Relaxed structures: NiCuAl

In NiCuAl, every Cu atom was replaced by Co or Au. Each began in the structure of NiCuAl, and the atoms and the lattice relaxed within its symmetry.

NiAuAl (I-4m2), held on the lattice of NiCuAl, spin-polarized, relaxed in PBE (VASP):
{"group": "I-4m2", "cell": {"a": 3.955, "c": 5.533}, "sites": [["Al", "2c", 0, 0.5, 0.25], ["Au", "2b", 0, 0, 0.5], ["Ni", "2d", 0, 0.5, 0.75]]}
